Relaxed structures: CrPt3

Superlattices of CrPt3 and FePt3 were built with (110) interfaces. Each has n planes of Cr and then n of Fe, and n was varied. Each stands free: its atoms and lattice relaxed, so the two kinds of layer share one in-plane lattice. The two pure crystals are given unstrained, in the same structure.

CrPt3 (Pm-3m), spin-polarized, relaxed in MS-B86bl (VASP):
{"group": "Pm-3m", "cell": {"a": 3.866}, "sites": [["Cr", "1a", 0, 0, 0], ["Pt", "3c", 0, 0.5, 0.5]]}

CrFePt6 (P4/mmm), 1 + 1 superlattice, spin-polarized, relaxed in LDA (GPAW) (doubtful):
{"group": "P4/mmm", "cell": {"a": 5.413, "c": 3.83}, "sites": [["Cr", "1c", 0.5, 0.5, 0], ["Fe", "1a", 0, 0, 0], ["Pt", "2f", 0, 0.5, 0], ["Pt", "4k", 0.25, 0.25, 0.5]]}

CrFePt6 (P4/mmm), 1 + 1 superlattice, spin-polarized, relaxed in MS-B86bl (VASP):
{"group": "P4/mmm", "cell": {"a": 5.465, "c": 3.869}, "sites": [["Cr", "1c", 0.5, 0.5, 0], ["Fe", "1a", 0, 0, 0], ["Pt", "2f", 0, 0.5, 0], ["Pt", "4k", 0.2497, 0.2497, 0.5]]}
